Relaxed structures: MnNiF4

In MnNiF4, every F atom was replaced by H or Cl. Each began in the structure of MnNiF4, and the atoms and the lattice relaxed within its symmetry.

MnNiF4 (Cmmm), spin-polarized, relaxed in PBE (VASP):
{"group": "Cmmm", "cell": {"a": 6.805, "b": 6.83, "c": 3.198}, "sites": [["F", "4g", 0.1924, 0.5, 0], ["F", "4j", 0, 0.2024, 0.5], ["Mn", "2a", 0, 0, 0], ["Ni", "2c", 0, 0.5, 0.5]]}
